Computed properties of Ga3RuC4 (Immm)

This crystal was built from Sc3RuC4 (Immm) by replacing Sc by Ga.

Method
Structure relaxed by PBEsol in a DFT program. Relaxed separately: the machine-learned potential MACE-MPA-0 and r2SCAN.

Computing times, on virtual CPUs of a shared Intel Xeon (Granite Rapids) server
Method | k-points | One run
PBEsol | 12×12×12 | 5.4 min on 1 CPU
r2SCAN | 12×12×12 | 1.9 min on 2 CPUs
MACE-MPA-0 | n/a | under 1 s on 1 CPU
One run is the wall time to compute the 8-atom cell from scratch, at fixed geometry with those k-points, plus any analysis of its bands, orbitals and charges, which differs between methods.

The cell's proportions changed by 28% as it relaxed. A machine-learned potential finds that this structure, once disturbed, distorts and gains at least 110 meV per atom. The density of states is a broadened average over interpolated bands, and can be 20% or more from the value at the Fermi level itself. The formation energy's elemental references include diamond-cubic C.

Structure
The crystal is orthorhombic (Immm). Its primitive cell in POSCAR format:
Ga3RuC4
1.0
0 -3.0642 0
-4.1033 0 0
2.0517 1.5321 -7.2093
C Ga Ru
4 3 1
Direct
0.3749 0.5425 0.7498
0.6251 0.4575 0.2502
0.6251 0.7927 0.2502
0.3749 0.2073 0.7498
0.1641 0.1641 0.3282
0.8359 0.8359 0.6718
0 0.5 0
0.5 0 0

Properties
Property | PBEsol | MACE-MPA-0 | r2SCAN
Formation energy (eV/atom) | 0.759 | 0.678 | 0.743
Volume per atom (Å³) | 11.33 | 10.96 | 11.73
Bulk modulus (GPa) | n/a | 110 | n/a
Density of states at E_F (states/eV per atom) | 0.18 | n/a | 0.17
Highest phonon at Γ (cm⁻¹) | 1320 | 899 | n/a

It has no band gap in PBEsol, and the states at the Fermi level are mainly C p and Ru d.

Stability
At 0 K, PBEsol finds no imaginary vibration at the zone centre, though MACE-MPA-0 finds it unstable, with imaginary vibration at the zone centre (down to 73i cm⁻¹). In PBEsol it is unstable against its elements.